Triclinic CsPbInBrCl5 from first principles

This crystal was derived from CsPbInCl6 (P312) by replacing 16.7% of the Cl by Br in an ordered pattern.

How was it computed?
Structure relaxed by PBEsol in the program GPAW. Also run on that structure: the hybrid HSE06 (VASP). Relaxed separately: the machine-learned potential SevenNet-l3i5.

Computing times, on virtual CPUs of a shared AMD EPYC server
Method | k-points | One run
PBEsol (GPAW) | 4×4×3 | 4.9 min on 2 CPUs
r2SCAN (VASP) | 4×4×3 | not given
DD-PBE0 (VASP) | 2×2×2 | not given
HSE06 (VASP) | 2×2×2 | not given
SevenNet-l3i5 | n/a | under 1 s on 1 CPU
One run is the wall time to compute the 9-atom cell from scratch, at fixed geometry with those k-points, plus any analysis of its bands, orbitals and charges, which differs between methods. One run of DD-PBE0 (VASP) leaves out the run for its permittivity.

Spin-orbit coupling is left out of the properties listed below, though the crystal holds Pb. The formation energy's elemental references include the Br2 molecule.

Where are the atoms?
The crystal is triclinic (P1). Its primitive cell in fractional coordinates:
a, b, c = 7.048, 7.182, 7.414 Å; α, β, γ = 88.68°, 93.2°, 118.71°
Br 0.4091 0.0364 0.726
Cl 0.99 0.364 0.6948
Cl 0.6618 0.6144 0.6929
Cl 0.9445 0.6007 0.2907
Cl 0.6414 0.0383 0.3005
Cl 0.3722 0.3451 0.301
In 0.6706 0.3336 0.4979
Cs 0.9757 0.9983 0.0037
Pb 0.3348 0.6693 0.4925

What does the calculation predict?
Property | Method and value
Band gap (eV) | PBEsol gives 3.12, HSE06 gives 4.31
Formation energy (eV/atom) | PBEsol gives −1.382, SevenNet-l3i5 gives −1.373
Volume per atom (Å³) | PBEsol gives 36.52, SevenNet-l3i5 gives 39.54
Bulk modulus (GPa) | SevenNet-l3i5 gives 8
Harmonic-mean electron mass (m_e) | PBEsol gives 1.103

In PBEsol the gap is indirect; the valence edge is mainly Cl p and Br p; the conduction edge is mainly In s and Cl p. The hybrid DD-PBE0 in the program VASP disagrees on the band gap, giving 5.62 eV.

What is known of its stability?
At 0 K, SevenNet-l3i5 finds no imaginary vibration in a supercell of 72 atoms.